Relaxed structures: In2B2Al3As7

Biaxial strain was applied to In2B2Al3As7 in the (0001) plane. Positive strain is tensile. Indices refer to the conventional cell of the ordered crystal (R3m). The atoms and the rest of the lattice relaxed, so that the only stress is the imposed one.

In2B2Al3As7 (R3m), relaxed in LDA (Quantum ESPRESSO):
{"group": "R3m", "cell": {"a": 3.888, "c": 67.884}, "sites": [["Al", "3a", 0, 0, 0.1395], ["Al", "3a", 0, 0, 0.5757], ["Al", "3a", 0, 0, 0.9972], ["As", "3a", 0, 0, 0.1034], ["As", "3a", 0, 0, 0.2552], ["As", "3a", 0, 0, 0.3978], ["As", "3a", 0, 0, 0.5402], ["As", "3a", 0, 0, 0.6765], ["As", "3a", 0, 0, 0.8188], ["As", "3a", 0, 0, 0.9612], ["B", "3a", 0, 0, 0.2856], ["B", "3a", 0, 0, 0.4278], ["In", "3a", 0, 0, 0.7144], ["In", "3a", 0, 0, 0.8568]]}

In2B2Al3As7 (R3m), relaxed in LAK (VASP):
{"group": "R3m", "cell": {"a": 3.985, "c": 69.198}, "sites": [["Al", "3a", 0, 0, 0.1398], ["Al", "3a", 0, 0, 0.5757], ["Al", "3a", 0, 0, 0.9972], ["As", "3a", 0, 0, 0.1038], ["As", "3a", 0, 0, 0.2548], ["As", "3a", 0, 0, 0.3977], ["As", "3a", 0, 0, 0.5403], ["As", "3a", 0, 0, 0.6762], ["As", "3a", 0, 0, 0.8187], ["As", "3a", 0, 0, 0.9613], ["B", "3a", 0, 0, 0.2851], ["B", "3a", 0, 0, 0.4277], ["In", "3a", 0, 0, 0.7146], ["In", "3a", 0, 0, 0.8571]]}

In2B2Al3As7 (R3m), -1% biaxial strain in the (0001) plane, relaxed in r2SCAN (VASP):
{"group": "R3m", "cell": {"a": 3.897, "c": 68.752}, "sites": [["Al", "3a", 0, 0, 0.1395], ["Al", "3a", 0, 0, 0.5756], ["Al", "3a", 0, 0, 0.9971], ["As", "3a", 0, 0, 0.1037], ["As", "3a", 0, 0, 0.2551], ["As", "3a", 0, 0, 0.3978], ["As", "3a", 0, 0, 0.5404], ["As", "3a", 0, 0, 0.6764], ["As", "3a", 0, 0, 0.8188], ["As", "3a", 0, 0, 0.9613], ["B", "3a", 0, 0, 0.2853], ["B", "3a", 0, 0, 0.4277], ["In", "3a", 0, 0, 0.7143], ["In", "3a", 0, 0, 0.8568]]}

In2B2Al3As7 (R3m), -1% biaxial strain in the (0001) plane, relaxed in PBEsol (VASP):
{"group": "R3m", "cell": {"a": 3.881, "c": 68.826}, "sites": [["Al", "3a", 0, 0, 0.003], ["Al", "3a", 0, 0, 0.4244], ["Al", "3a", 0, 0, 0.8607], ["As", "3a", 0, 0, 0.0388], ["As", "3a", 0, 0, 0.1811], ["As", "3a", 0, 0, 0.3234], ["As", "3a", 0, 0, 0.4596], ["As", "3a", 0, 0, 0.602], ["As", "3a", 0, 0, 0.7446], ["As", "3a", 0, 0, 0.8966], ["B", "3a", 0, 0, 0.5722], ["B", "3a", 0, 0, 0.7144], ["In", "3a", 0, 0, 0.1434], ["In", "3a", 0, 0, 0.2857]]}

In2B2Al3As7 (R3m), -1% biaxial strain in the (0001) plane, relaxed in LDA (Quantum ESPRESSO):
{"group": "R3m", "cell": {"a": 3.849, "c": 68.233}, "sites": [["Al", "3a", 0, 0, 0.1393], ["Al", "3a", 0, 0, 0.5756], ["Al", "3a", 0, 0, 0.997], ["As", "3a", 0, 0, 0.1034], ["As", "3a", 0, 0, 0.2553], ["As", "3a", 0, 0, 0.3979], ["As", "3a", 0, 0, 0.5403], ["As", "3a", 0, 0, 0.6766], ["As", "3a", 0, 0, 0.8189], ["As", "3a", 0, 0, 0.9612], ["B", "3a", 0, 0, 0.2856], ["B", "3a", 0, 0, 0.4278], ["In", "3a", 0, 0, 0.7143], ["In", "3a", 0, 0, 0.8566]]}

In2B2Al3As7 (R3m), -2% biaxial strain in the (0001) plane, relaxed in r2SCAN (VASP):
{"group": "R3m", "cell": {"a": 3.857, "c": 69.074}, "sites": [["Al", "3a", 0, 0, 0.1394], ["Al", "3a", 0, 0, 0.5755], ["Al", "3a", 0, 0, 0.9969], ["As", "3a", 0, 0, 0.1037], ["As", "3a", 0, 0, 0.2553], ["As", "3a", 0, 0, 0.398], ["As", "3a", 0, 0, 0.5405], ["As", "3a", 0, 0, 0.6765], ["As", "3a", 0, 0, 0.8189], ["As", "3a", 0, 0, 0.9613], ["B", "3a", 0, 0, 0.2854], ["B", "3a", 0, 0, 0.4277], ["In", "3a", 0, 0, 0.7142], ["In", "3a", 0, 0, 0.8567]]}

In2B2Al3As7 (R3m), -2% biaxial strain in the (0001) plane, relaxed in PBEsol (VASP):
{"group": "R3m", "cell": {"a": 3.842, "c": 69.172}, "sites": [["Al", "3a", 0, 0, 0.1391], ["Al", "3a", 0, 0, 0.5756], ["Al", "3a", 0, 0, 0.9968], ["As", "3a", 0, 0, 0.1034], ["As", "3a", 0, 0, 0.2556], ["As", "3a", 0, 0, 0.3981], ["As", "3a", 0, 0, 0.5405], ["As", "3a", 0, 0, 0.6767], ["As", "3a", 0, 0, 0.819], ["As", "3a", 0, 0, 0.9612], ["B", "3a", 0, 0, 0.2856], ["B", "3a", 0, 0, 0.4278], ["In", "3a", 0, 0, 0.7141], ["In", "3a", 0, 0, 0.8565]]}

In2B2Al3As7 (R3m), -2% biaxial strain in the (0001) plane, relaxed in LDA (Quantum ESPRESSO):
{"group": "R3m", "cell": {"a": 3.81, "c": 68.589}, "sites": [["Al", "3a", 0, 0, 0.1391], ["Al", "3a", 0, 0, 0.5756], ["Al", "3a", 0, 0, 0.9968], ["As", "3a", 0, 0, 0.1034], ["As", "3a", 0, 0, 0.2555], ["As", "3a", 0, 0, 0.3981], ["As", "3a", 0, 0, 0.5405], ["As", "3a", 0, 0, 0.6768], ["As", "3a", 0, 0, 0.819], ["As", "3a", 0, 0, 0.9612], ["B", "3a", 0, 0, 0.2856], ["B", "3a", 0, 0, 0.4278], ["In", "3a", 0, 0, 0.7141], ["In", "3a", 0, 0, 0.8564]]}

In2B2Al3As7 (R3m), -3% biaxial strain in the (0001) plane, relaxed in r2SCAN (VASP):
{"group": "R3m", "cell": {"a": 3.818, "c": 69.41}, "sites": [["Al", "3a", 0, 0, 0.1392], ["Al", "3a", 0, 0, 0.5755], ["Al", "3a", 0, 0, 0.9968], ["As", "3a", 0, 0, 0.1037], ["As", "3a", 0, 0, 0.2554], ["As", "3a", 0, 0, 0.3981], ["As", "3a", 0, 0, 0.5407], ["As", "3a", 0, 0, 0.6767], ["As", "3a", 0, 0, 0.819], ["As", "3a", 0, 0, 0.9614], ["B", "3a", 0, 0, 0.2854], ["B", "3a", 0, 0, 0.4277], ["In", "3a", 0, 0, 0.714], ["In", "3a", 0, 0, 0.8565]]}

In2B2Al3As7 (R3m), -3% biaxial strain in the (0001) plane, relaxed in PBEsol (VASP):
{"group": "R3m", "cell": {"a": 3.803, "c": 69.54}, "sites": [["Al", "3a", 0, 0, 0.1389], ["Al", "3a", 0, 0, 0.5755], ["Al", "3a", 0, 0, 0.9966], ["As", "3a", 0, 0, 0.1034], ["As", "3a", 0, 0, 0.2557], ["As", "3a", 0, 0, 0.3983], ["As", "3a", 0, 0, 0.5407], ["As", "3a", 0, 0, 0.6768], ["As", "3a", 0, 0, 0.8191], ["As", "3a", 0, 0, 0.9612], ["B", "3a", 0, 0, 0.2856], ["B", "3a", 0, 0, 0.4278], ["In", "3a", 0, 0, 0.714], ["In", "3a", 0, 0, 0.8563]]}

In2B2Al3As7 (R3m), -3% biaxial strain in the (0001) plane, relaxed in LDA (Quantum ESPRESSO):
{"group": "R3m", "cell": {"a": 3.771, "c": 68.95}, "sites": [["Al", "3a", 0, 0, 0.0033], ["Al", "3a", 0, 0, 0.4245], ["Al", "3a", 0, 0, 0.8611], ["As", "3a", 0, 0, 0.0388], ["As", "3a", 0, 0, 0.1809], ["As", "3a", 0, 0, 0.3231], ["As", "3a", 0, 0, 0.4593], ["As", "3a", 0, 0, 0.6018], ["As", "3a", 0, 0, 0.7443], ["As", "3a", 0, 0, 0.8966], ["B", "3a", 0, 0, 0.5722], ["B", "3a", 0, 0, 0.7144], ["In", "3a", 0, 0, 0.1437], ["In", "3a", 0, 0, 0.286]]}

In2B2Al3As7 (R3m), -3% biaxial strain in the (0001) plane, relaxed in LAK (VASP):
{"group": "R3m", "cell": {"a": 3.866, "c": 70.079}, "sites": [["Al", "3a", 0, 0, 0.0032], ["Al", "3a", 0, 0, 0.4245], ["Al", "3a", 0, 0, 0.8607], ["As", "3a", 0, 0, 0.0387], ["As", "3a", 0, 0, 0.1811], ["As", "3a", 0, 0, 0.3235], ["As", "3a", 0, 0, 0.4593], ["As", "3a", 0, 0, 0.6019], ["As", "3a", 0, 0, 0.7447], ["As", "3a", 0, 0, 0.8962], ["B", "3a", 0, 0, 0.5723], ["B", "3a", 0, 0, 0.7148], ["In", "3a", 0, 0, 0.1433], ["In", "3a", 0, 0, 0.2858]]}

In2B2Al3As7 (R3m), -3% biaxial strain in the (0001) plane, other dimensions held, relaxed in r2SCAN (VASP):
{"group": "R3m", "cell": {"a": 3.818, "c": 68.431}, "sites": [["Al", "3a", 0, 0, 0.1393], ["Al", "3a", 0, 0, 0.5755], ["Al", "3a", 0, 0, 0.9969], ["As", "3a", 0, 0, 0.1037], ["As", "3a", 0, 0, 0.2553], ["As", "3a", 0, 0, 0.398], ["As", "3a", 0, 0, 0.5406], ["As", "3a", 0, 0, 0.6766], ["As", "3a", 0, 0, 0.8189], ["As", "3a", 0, 0, 0.9613], ["B", "3a", 0, 0, 0.2855], ["B", "3a", 0, 0, 0.4278], ["In", "3a", 0, 0, 0.7141], ["In", "3a", 0, 0, 0.8565]]}

In2B2Al3As7 (R3m), -3% biaxial strain in the (0001) plane, other dimensions held, relaxed in PBEsol (VASP):
{"group": "R3m", "cell": {"a": 3.803, "c": 68.474}, "sites": [["Al", "3a", 0, 0, 0.139], ["Al", "3a", 0, 0, 0.5756], ["Al", "3a", 0, 0, 0.9967], ["As", "3a", 0, 0, 0.1034], ["As", "3a", 0, 0, 0.2556], ["As", "3a", 0, 0, 0.3982], ["As", "3a", 0, 0, 0.5406], ["As", "3a", 0, 0, 0.6767], ["As", "3a", 0, 0, 0.819], ["As", "3a", 0, 0, 0.9612], ["B", "3a", 0, 0, 0.2857], ["B", "3a", 0, 0, 0.428], ["In", "3a", 0, 0, 0.714], ["In", "3a", 0, 0, 0.8563]]}

In2B2Al3As7 (R3m), -3% biaxial strain in the (0001) plane, other dimensions held, relaxed in LDA (Quantum ESPRESSO):
{"group": "R3m", "cell": {"a": 3.771, "c": 67.884}, "sites": [["Al", "3a", 0, 0, 0.0032], ["Al", "3a", 0, 0, 0.4245], ["Al", "3a", 0, 0, 0.861], ["As", "3a", 0, 0, 0.0388], ["As", "3a", 0, 0, 0.181], ["As", "3a", 0, 0, 0.3233], ["As", "3a", 0, 0, 0.4594], ["As", "3a", 0, 0, 0.6019], ["As", "3a", 0, 0, 0.7444], ["As", "3a", 0, 0, 0.8966], ["B", "3a", 0, 0, 0.572], ["B", "3a", 0, 0, 0.7142], ["In", "3a", 0, 0, 0.1437], ["In", "3a", 0, 0, 0.286]]}
